Relaxed structures: GaCl

Sheets with different numbers of (001) layers were taken from layered GaCl, stacked as in the bulk. Each sheet stands free in vacuum, and its atoms and in-plane lattice relaxed.

GaCl (C2/m), relaxed in r2SCAN+D3(BJ) (our DFT code):
{"group": "C2/m", "cell": {"a": 8.717, "b": 4.599, "c": 5.991, "beta": 115.99}, "sites": [["Cl", "4i", 0.093, 0, 0.3077], ["Ga", "4i", 0.1994, 0, 0.9987]]}

GaCl (C2/m), relaxed in r2SCAN+D4 (our DFT code):
{"group": "C2/m", "cell": {"a": 8.717, "b": 4.601, "c": 5.997, "beta": 115.96}, "sites": [["Cl", "4i", 0.0929, 0, 0.3074], ["Ga", "4i", 0.1994, 0, 0.9986]]}

A sheet of GaCl (C2/m), 1 layer, relaxed in r2SCAN+D3(BJ) (our DFT code):
4
Lattice="4.8055 -0.0751 0 -2.1419 4.0755 0 0 0 16.3327" pbc="T T F"
Cl 0 0 6.455
Ga 1.494 0.785 8.166
Ga 1.169 3.215 8.166
Cl 0 0 9.877

A sheet of GaCl (C2/m), 1 layer, relaxed in rVV10 (our DFT code):
4
Lattice="4.8833 -0.1021 0 -2.1978 4.182 0 0 0 16.3327" pbc="T T F"
Cl 0 0 6.417
Ga 1.528 0.803 8.166
Ga 1.158 3.277 8.166
Cl 0 0 9.916

A sheet of GaCl (C2/m), 1 layer, relaxed in r2SCAN+D4 (our DFT code):
4
Lattice="4.8039 -0.0756 0 -2.1416 4.0751 0 0 0 16.3327" pbc="T T F"
Cl 0 0 6.455
Ga 1.494 0.785 8.166
Ga 1.168 3.214 8.166
Cl 0 0 9.878

A sheet of GaCl (C2/m), 1 layer, relaxed in HSE06+D3 (VASP):
4
Lattice="4.8581 -0.0646 0 -2.156 4.1024 0 0 0 16.3327" pbc="T T F"
Cl 0 0 6.461
Ga 1.506 0.792 8.166
Ga 1.196 3.246 8.166
Cl 0 0 9.872

A sheet of GaCl (C2/m), 2 layers, relaxed in r2SCAN+D3(BJ) (our DFT code):
8
Lattice="4.8533 -0.0476 0 -2.1399 4.0718 0 0 0 21.4576" pbc="T T F"
Cl 2.712 4.024 6.255
Ga 1.511 0.794 7.948
Ga 1.199 3.228 7.953
Cl 0.001 0 9.634
Cl 0.408 2.813 11.824
Ga 3.752 1.972 13.509
Ga 1.924 3.609 13.504
Cl 0.411 2.814 15.202

A sheet of GaCl (C2/m), 2 layers, relaxed in rVV10 (our DFT code):
8
Lattice="4.9541 -0.0655 0 -2.1983 4.1829 0 0 0 21.4576" pbc="T T F"
Cl 0.012 0.006 6.295
Ga 1.565 0.823 8.016
Ga 1.211 3.306 8.026
Cl 0.015 0.008 9.735
Cl 0.393 2.876 11.722
Ga 3.797 1.995 13.442
Ga 1.952 3.695 13.432
Cl 0.396 2.877 15.163

A sheet of GaCl (C2/m), 2 layers, relaxed in r2SCAN+D4 (our DFT code):
8
Lattice="4.8532 -0.0482 0 -2.1404 4.0726 0 0 0 21.4576" pbc="T T F"
Cl 2.711 4.023 6.252
Ga 1.51 0.794 7.945
Ga 1.198 3.228 7.95
Cl 0 0 9.631
Cl 0.409 2.814 11.827
Ga 3.752 1.972 13.513
Ga 1.924 3.61 13.507
Cl 0.411 2.815 15.206

A sheet of GaCl (C2/m), 2 layers, relaxed in HSE06+D3 (VASP):
8
Lattice="4.8819 -0.0503 0 -2.1546 4.0996 0 0 0 21.4576" pbc="T T F"
Cl 0.002 0.001 6.115
Ga 1.517 0.797 7.812
Ga 1.213 3.254 7.813
Cl 0.002 0.001 9.501
Cl 0.408 2.83 11.957
Ga 3.775 1.984 13.646
Ga 1.925 3.627 13.645
Cl 0.408 2.831 15.343

A sheet of GaCl (C2/m), 3 layers, relaxed in r2SCAN+D3(BJ) (our DFT code):
12
Lattice="4.8734 -0.0365 0 -2.1395 4.0711 0 0 0 26.5825" pbc="T T F"
Cl 2.719 4.027 6.086
Ga 1.504 0.79 7.773
Ga 1.2 3.228 7.779
Cl 2.722 4.028 9.454
Cl 0.415 2.816 11.617
Ga 3.767 1.98 13.297
Ga 1.941 3.618 13.285
Cl 0.42 2.819 14.965
Cl 2.986 1.569 17.129
Ga 1.47 0.773 18.809
Ga -0.365 2.406 18.803
Cl 2.989 1.571 20.496

A sheet of GaCl (C2/m), 3 layers, relaxed in rVV10 (our DFT code):
12
Lattice="4.9898 -0.0471 0 -2.1986 4.1835 0 0 0 26.5825" pbc="T T F"
Cl 0.019 0.01 6.245
Ga 1.582 0.831 7.956
Ga 1.241 3.322 7.968
Cl 0.021 0.011 9.666
Cl 0.419 2.89 11.594
Ga 3.837 2.017 13.304
Ga 1.996 3.718 13.279
Cl 0.424 2.892 14.989
Cl 3.021 1.588 16.916
Ga 1.46 0.768 18.627
Ga -0.398 2.461 18.614
Cl 3.024 1.589 20.337

A sheet of GaCl (C2/m), 3 layers, relaxed in r2SCAN+D4 (our DFT code):
12
Lattice="4.8736 -0.0367 0 -2.1398 4.0715 0 0 0 26.5825" pbc="T T F"
Cl 2.72 4.027 6.087
Ga 1.505 0.791 7.774
Ga 1.2 3.229 7.78
Cl 2.723 4.029 9.454
Cl 0.415 2.816 11.617
Ga 3.767 1.98 13.297
Ga 1.941 3.618 13.285
Cl 0.42 2.819 14.965
Cl 2.986 1.569 17.129
Ga 1.47 0.772 18.809
Ga -0.366 2.406 18.803
Cl 2.988 1.57 20.496

A sheet of GaCl (C2/m), 3 layers, relaxed in HSE06+D3 (VASP):
12
Lattice="4.8938 -0.0436 0 -2.1542 4.099 0 0 0 26.5825" pbc="T T F"
Cl 2.731 4.051 5.772
Ga 1.511 0.794 7.465
Ga 1.211 3.252 7.467
Cl 2.732 4.052 9.15
Cl 0.414 2.833 11.608
Ga 3.787 1.99 13.293
Ga 1.937 3.634 13.289
Cl 0.416 2.834 14.974
Cl 2.992 1.572 17.432
Ga 1.473 0.774 19.117
Ga -0.381 2.415 19.116
Cl 2.993 1.573 20.811

A sheet of GaCl (C2/m), 4 layers, relaxed in r2SCAN+D3(BJ) (our DFT code):
16
Lattice="4.8869 -0.029 0 -2.1392 4.0704 0 0 0 31.7074" pbc="T T F"
Cl 2.718 4.026 5.953
Ga 1.492 0.784 7.636
Ga 1.194 3.225 7.643
Cl 2.72 4.027 9.313
Cl 0.41 2.813 11.452
Ga 3.771 1.982 13.128
Ga 1.941 3.617 13.116
Cl 0.416 2.816 14.791
Cl 2.992 1.572 16.916
Ga 1.467 0.771 18.592
Ga -0.364 2.406 18.579
Cl 2.998 1.576 20.255
Cl 0.687 0.361 22.395
Ga 2.214 1.164 24.065
Ga 1.915 3.604 24.071
Cl 0.69 0.363 25.754

A sheet of GaCl (C2/m), 4 layers, relaxed in rVV10 (our DFT code):
16
Lattice="5.0082 -0.0375 0 -2.1986 4.1835 0 0 0 31.7074" pbc="T T F"
Cl 0.024 0.012 6.206
Ga 1.592 0.837 7.912
Ga 1.259 3.331 7.925
Cl 0.025 0.013 9.617
Cl 0.435 2.898 11.525
Ga 3.865 2.031 13.23
Ga 2.018 3.73 13.203
Cl 0.44 2.901 14.908
Cl 3.045 1.6 16.799
Ga 1.467 0.771 18.504
Ga -0.38 2.47 18.477
Cl 3.05 1.603 20.183
Cl 0.65 0.342 22.09
Ga 2.227 1.17 23.783
Ga 1.893 3.665 23.796
Cl 0.652 0.343 25.501

A sheet of GaCl (C2/m), 4 layers, relaxed in r2SCAN+D4 (our DFT code):
16
Lattice="4.8875 -0.0292 0 -2.1396 4.0712 0 0 0 31.7074" pbc="T T F"
Cl 2.719 4.027 5.952
Ga 1.494 0.785 7.635
Ga 1.195 3.226 7.641
Cl 2.722 4.028 9.311
Cl 0.41 2.813 11.451
Ga 3.772 1.982 13.127
Ga 1.942 3.618 13.114
Cl 0.416 2.817 14.789
Cl 2.992 1.572 16.918
Ga 1.466 0.771 18.593
Ga -0.364 2.406 18.581
Cl 2.998 1.575 20.257
Cl 0.686 0.361 22.397
Ga 2.213 1.163 24.066
Ga 1.914 3.604 24.073
Cl 0.689 0.362 25.756
